Relaxed structures: YS

In YS, a fraction x of the S atoms was replaced by Se. Every composition used one cell of 6 atoms with 3 of these sites, and the atoms and the lattice relaxed.

YS (Immm), relaxed in PBEsol (VASP):
{"group": "Immm", "cell": {"a": 3.856, "b": 3.866, "c": 5.456}, "sites": [["S", "2a", 0, 0, 0], ["Y", "2c", 0, 0, 0.5]]}
